Relaxed structures: CaMgTaN3

One point defect at a time was put into CaMgTaN3: N vacancy (next to 3 Ca and 3 Ta); H interstitial. The perfect cell has 24 atoms. Its lattice was held, and the atoms relaxed.

CaMgTaN3 (P21/m), relaxed in r2SCAN (VASP):
{"group": "P2_1/m", "cell": {"a": 5.85, "b": 3.138, "c": 7.804, "beta": 91.43}, "sites": [["Ca", "2e", 0.0857, 0.25, 0.3273], ["Mg", "2e", 0.2682, 0.75, 0.996], ["N", "2e", 0.1377, 0.25, 0.8306], ["N", "2e", 0.2872, 0.75, 0.5205], ["N", "2e", 0.4268, 0.25, 0.1749], ["Ta", "2e", 0.4025, 0.25, 0.6841]]}

A neutral N vacancy (next to 3 Ca and 3 Ta) in CaMgTaN3 (P21/m), 24-atom cell, relaxed in r2SCAN (VASP):
23
Lattice="0 -6.2756 0 5.8498 -3.1378 0.007 -0.2036 3.1378 7.8012" pbc="T T T"
Mg 4.303 -7.06 0.021
Mg 4.247 -3.922 0.064
N 4.983 -5.48 1.357
N 2.44 -3.922 1.359
N 4.983 -2.365 1.357
N 2.429 -0.784 1.355
Ta 3.374 -5.547 2.446
Ta 3.374 -2.297 2.446
Ca 0.438 -0.784 2.539
Ca 0.428 -3.922 2.579
N 4.069 -0.784 3.783
N 1.608 -5.485 4.032
N 1.608 -2.359 4.032
Ca 5.24 -5.507 5.265
Ca 5.24 -2.337 5.265
Ta 2.245 -0.784 5.302
Ta 2.22 -3.922 5.373
N 3.21 -5.471 6.442
N 3.21 -2.373 6.442
N 0.634 -3.922 6.482
N 0.653 -0.784 6.461
Mg 1.376 -2.328 7.767
Mg 1.376 0.76 7.767

A neutral N vacancy (next to 3 Ca and 3 Ta) in CaMgTaN3 (P21/m), 24-atom cell, relaxed in PBEsol (VASP):
23
Lattice="0 -6.2698 0 5.7631 -3.1349 0.0633 -0.1254 3.1349 7.7344" pbc="T T T"
Mg 4.241 -3.919 0.076
N 4.984 -5.475 1.384
N 2.443 -3.919 1.387
N 4.984 -2.363 1.384
N 2.421 -0.784 1.377
Ta 3.342 -5.544 2.456
Ta 3.342 -2.294 2.456
Ca 0.453 -0.784 2.549
Ca 0.449 -3.919 2.577
N 4.045 -0.784 3.794
N 1.628 -5.477 4.002
N 1.628 -2.361 4.002
Ca 5.212 -5.502 5.255
Ca 5.212 -2.336 5.255
Ta 2.269 -0.784 5.283
Ta 2.239 -3.919 5.354
N 3.208 -5.468 6.414
N 0.626 -3.919 6.44
N 3.208 -2.369 6.414
N 0.642 -0.784 6.429
Mg 1.366 -2.328 7.744
Mg 1.366 0.76 7.744
Mg 4.179 -3.919 7.764

A neutral H interstitial in CaMgTaN3 (P21/m), 24-atom cell, relaxed in r2SCAN (VASP):
25
Lattice="0 -6.2756 0 5.8498 -3.1378 0.007 -0.2036 3.1378 7.8012" pbc="T T T"
Mg 4.059 -7.023 0.005
Mg 4.209 -3.831 0.015
H 5.581 -5.969 0.605
N 4.99 -5.383 1.208
N 2.388 -6.968 1.346
N 4.939 -2.25 1.307
N 2.398 -3.848 1.354
Ta 3.366 -2.285 2.46
Ca 0.351 -0.716 2.53
Ta 3.191 -5.42 2.605
Ca 0.346 -3.825 2.571
N 4.043 -3.853 3.736
N 4.026 -6.971 3.762
N 1.578 -5.411 3.925
N 1.519 -2.268 4.013
Ca 5.185 -5.396 5.241
Ca 5.195 -2.274 5.228
Ta 2.197 -3.799 5.294
Ta 2.216 -0.727 5.31
N 3.163 -5.409 6.426
N 0.625 -3.84 6.434
N 3.154 -2.276 6.411
N 0.635 -0.676 6.456
Mg 1.443 0.891 7.701
Mg 1.297 -2.252 7.767

A neutral H interstitial in CaMgTaN3 (P21/m), 24-atom cell, relaxed in PBEsol (VASP):
25
Lattice="0 -6.2698 0 5.7631 -3.1349 0.0633 -0.1254 3.1349 7.7344" pbc="T T T"
H 5.53 -6.04 0.684
N 4.963 -5.383 1.258
N 4.938 -2.245 1.33
N 2.382 -6.959 1.363
N 2.392 -3.841 1.372
Ta 3.337 -2.277 2.478
Ca 0.377 -0.71 2.526
Ta 3.187 -5.408 2.589
Ca 0.373 -3.825 2.573
N 4.013 -3.845 3.755
N 3.997 -0.693 3.78
N 1.568 -5.404 3.917
N 1.536 -2.262 3.982
Ca 5.156 -5.386 5.23
Ca 5.168 -2.27 5.227
Ta 2.215 -3.794 5.261
Ta 2.236 -0.718 5.282
N 3.163 -5.403 6.388
N 0.616 -3.831 6.397
N 3.15 -2.271 6.383
N 0.626 -0.668 6.427
Mg 3.911 -3.89 7.733
Mg 1.29 -2.243 7.736
Mg 1.467 0.904 7.669
Mg 4.09 -0.695 7.756
